Orthorhombic FeRhPdAl from first principles

This crystal was modelled from FeRhPtAl (Pmmm; itself made from FeRh by substitution) by replacing Pt by Pd.

How was it computed?
We optimised the atoms and lattice with plane-wave PBEsol in VASP, keeping the symmetry. We then ran r2SCAN (VASP) on the result. For comparison we relaxed it with the machine-learned potential MACE-MPA-0.

Computing times, on virtual CPUs of a shared server
Method | k-points | One run
PBEsol (VASP) | 12×10×10 | 2.3 min on 2 CPUs
r2SCAN (VASP) | 12×10×10 | 6.5 min on 6 CPUs
MACE-MPA-0 | n/a | under 1 s on 1 CPU
One run is the wall time to compute the 4-atom cell from scratch, at fixed geometry with those k-points, plus any analysis of its bands, orbitals and charges, which differs between methods.

The cell's proportions changed by 25% as it relaxed. A machine-learned potential finds that this structure, once disturbed, distorts and gains at least 5 meV per atom. The density of states is a broadened average over interpolated bands, and can be 20% or more from the value at the Fermi level itself. Bulk FeRhPdAl was computed with parallel spins. At its relaxed geometry under PBEsol, the lower of two antiparallel starts ends about 55 meV per magnetic atom lower, so the moment, gap and stability given are not the ground state's.

Where are the atoms?
The crystal is orthorhombic, Pmmm (No. 47), with a = 2.909 Å, b = 4.265 Å, c = 4.307 Å. Its sites are Al 1a (0, 0, 0); Fe 1g (0, 1/2, 1/2); Rh 1d (1/2, 0, 1/2); Pd 1f (1/2, 1/2, 0).

What does the calculation predict?
Formation energy (eV/atom): PBEsol gives −0.470, MACE-MPA-0 gives −0.507
Spin moment per atom (μB): PBEsol gives 0.84, r2SCAN gives 0.91
Volume per atom (Å³): PBEsol gives 13.36, MACE-MPA-0 gives 13.98
Bulk modulus (GPa): MACE-MPA-0 gives 186
Density of states at E_F (states/eV per atom): PBEsol gives 0.85, r2SCAN gives 0.59
Highest phonon at Γ (cm⁻¹): PBEsol gives 301, MACE-MPA-0 gives 270

It has no band gap in PBEsol.

What is known of its stability?
At 0 K, PBEsol finds no imaginary vibration at the zone centre.